Relaxed structures: Ta2O5

Hydrostatic pressure was applied to Ta2O5. The atoms and the lattice relaxed at each pressure.

Ta2O5 (Cmmm), relaxed in optPBE-vdW (VASP):
{"group": "Cmmm", "cell": {"a": 3.874, "b": 13.177, "c": 3.898}, "sites": [["O", "2b", 0, 0.5, 0], ["O", "4i", 0, 0.1851, 0], ["O", "4j", 0, 0.351, 0.5], ["Ta", "4i", 0, 0.3544, 0]]}

Ta2O5 (Cmmm), at 3 GPa, relaxed in HSE06 (our DFT code):
{"group": "Cmmm", "cell": {"a": 3.818, "b": 12.964, "c": 3.837}, "sites": [["O", "2b", 0, 0.5, 0], ["O", "4i", 0, 0.1854, 0], ["O", "4j", 0, 0.3512, 0.5], ["Ta", "4i", 0, 0.3543, 0]]}

Ta2O5 (Cmmm), at 3 GPa, relaxed in r2SCAN (our DFT code):
{"group": "Cmmm", "cell": {"a": 3.821, "b": 12.976, "c": 3.845}, "sites": [["O", "2b", 0, 0.5, 0], ["O", "4i", 0, 0.185, 0], ["O", "4j", 0, 0.3503, 0.5], ["Ta", "4i", 0, 0.3542, 0]]}

Ta2O5 (Cmmm), at 3 GPa, relaxed in optPBE-vdW (VASP):
{"group": "Cmmm", "cell": {"a": 3.856, "b": 13.111, "c": 3.883}, "sites": [["O", "2b", 0, 0.5, 0], ["O", "4i", 0, 0.185, 0], ["O", "4j", 0, 0.3506, 0.5], ["Ta", "4i", 0, 0.3543, 0]]}

Ta2O5 (Cmmm), at 6 GPa, relaxed in HSE06 (our DFT code):
{"group": "Cmmm", "cell": {"a": 3.802, "b": 12.911, "c": 3.825}, "sites": [["O", "2a", 0, 0, 0], ["O", "4i", 0, 0.3147, 0], ["O", "4j", 0, 0.1491, 0.5], ["Ta", "4i", 0, 0.1458, 0]]}

Ta2O5 (Cmmm), at 6 GPa, relaxed in r2SCAN (our DFT code):
{"group": "Cmmm", "cell": {"a": 3.804, "b": 12.92, "c": 3.832}, "sites": [["O", "2b", 0, 0.5, 0], ["O", "4i", 0, 0.1849, 0], ["O", "4j", 0, 0.3499, 0.5], ["Ta", "4i", 0, 0.3542, 0]]}

Ta2O5 (Cmmm), at 6 GPa, relaxed in optPBE-vdW (VASP):
{"group": "Cmmm", "cell": {"a": 3.838, "b": 13.049, "c": 3.87}, "sites": [["O", "2b", 0, 0.5, 0], ["O", "4i", 0, 0.1849, 0], ["O", "4j", 0, 0.3502, 0.5], ["Ta", "4i", 0, 0.3542, 0]]}

Ta2O5 (Cmmm), at 9 GPa, relaxed in HSE06 (our DFT code):
{"group": "Cmmm", "cell": {"a": 3.786, "b": 12.86, "c": 3.813}, "sites": [["O", "2a", 0, 0, 0], ["O", "4i", 0, 0.3147, 0], ["O", "4j", 0, 0.1494, 0.5], ["Ta", "4i", 0, 0.1458, 0]]}

Ta2O5 (Cmmm), at 9 GPa, relaxed in PBEsol (VASP):
{"group": "Cmmm", "cell": {"a": 3.796, "b": 12.845, "c": 3.826}, "sites": [["O", "2a", 0, 0, 0], ["O", "4i", 0, 0.3153, 0], ["O", "4j", 0, 0.151, 0.5], ["Ta", "4i", 0, 0.1464, 0]]}

Ta2O5 (Cmmm), at 9 GPa, relaxed in r2SCAN (our DFT code):
{"group": "Cmmm", "cell": {"a": 3.789, "b": 12.868, "c": 3.82}, "sites": [["O", "2b", 0, 0.5, 0], ["O", "4i", 0, 0.1848, 0], ["O", "4j", 0, 0.3495, 0.5], ["Ta", "4i", 0, 0.3541, 0]]}

Ta2O5 (Cmmm), at 9 GPa, relaxed in optPBE-vdW (VASP):
{"group": "Cmmm", "cell": {"a": 3.822, "b": 12.99, "c": 3.856}, "sites": [["O", "2b", 0, 0.5, 0], ["O", "4i", 0, 0.1847, 0], ["O", "4j", 0, 0.3498, 0.5], ["Ta", "4i", 0, 0.3541, 0]]}
